Magnetic moments of Ho5Co2Bi (I4/mcm)

The starting structure is Materials Project mp-570022.

VASP relaxed the atoms and the lattice in PBE, with PBE PAW potentials (Co, Ho_3, Bi), a 520 eV cutoff, Gaussian smearing of 0.1 eV and 5×5×5 k-points along the computed cell's own vectors. The spins are collinear and spin–orbit coupling is left out, so no moment has an orbital part. An atom's moment is the part within a sphere round it, so the atoms' moments needn't add up to the cell's.

Computing times, on virtual CPUs of a shared Intel Xeon server
Method | k-points | Work | Runs | Total CPU time
PBE (VASP) | 5×5×5 | 1 cell of 16 atoms, relaxed | 7 | 4.8 h
A total includes any relaxation, mostly from another method's geometry, and further runs for band edges, spin states, other properties or references, whose cells and meshes can differ.

The 4f electrons of Ho are frozen in the core, as in Ho³⁺, so no computed moment includes theirs. By Hund's rules the free ion has 10 μB, from spin and orbit together, and a crystal's field can lower that. The PBE formation energy is against the pure elements, each relaxed by the same method, and has no fitted corrections. In a test on known compounds, such values lay typically 0.05 eV per atom from measured enthalpies, and over 0.18 in one case of ten. It doesn't show whether the crystal is stable against other compounds.

The crystal is tetragonal (I4/mcm). Its 16-atom cell in JSON:
{"lattice_angstrom": [[-3.7697, 3.7697, 6.9423], [3.7697, -3.7697, 6.9423], [3.7697, 3.7697, -6.9423]], "species": ["Co", "Co", "Co", "Co", "Ho", "Ho", "Ho", "Ho", "Ho", "Ho", "Ho", "Ho", "Ho", "Ho", "Bi", "Bi"], "fractional": [[0.1363, 0.6363, 0.7726], [0.8637, 0.3637, 0.2274], [0.6363, 0.8637, 0.5], [0.3637, 0.1363, 0.5], [0.7135, 0.5302, 0.5], [0.4698, 0.9698, 0.1833], [0.7865, 0.2865, 0.8167], [0.5302, 0.0302, 0.8167], [0.0, 0.0, 0.0], [0.0302, 0.2135, 0.5], [0.2865, 0.4698, 0.5], [0.2135, 0.7135, 0.1833], [0.9698, 0.7865, 0.5], [0.5, 0.5, 0.0], [0.25, 0.25, 0.0], [0.75, 0.75, 0.0]]}

Spin moments in μB, without the 4f electrons of Ho, in the same order of atoms:
PBE: 0.00 0.00 0.00 0.00 0.00 0.00 0.00 0.00 0.00 0.00 0.00 0.00 0.00 0.00 0.00 0.00

Property | Method and value
Net spin moment of the 16-atom cell, without the 4f electrons of Ho | PBE gives 0.01 μB
Formation energy | PBE gives −0.360 eV/atom
Volume | PBE gives 24.66 Å³ per atom

In PBE the state given has no atom with a moment of 0.1 μB or more, and no gap or one of under 0.1 eV. Its spins started with sizes of 2.5 μB on Co. The crystal was first relaxed from a start with parallel spins, and two other patterns of signs were then tried at that geometry. Both ended with much the same moments as the first. An order that wasn't tried may lie lower. The relaxation kept the symmetry of the atoms and their starting spins. Any distortions of under 0.02 Å were then averaged out.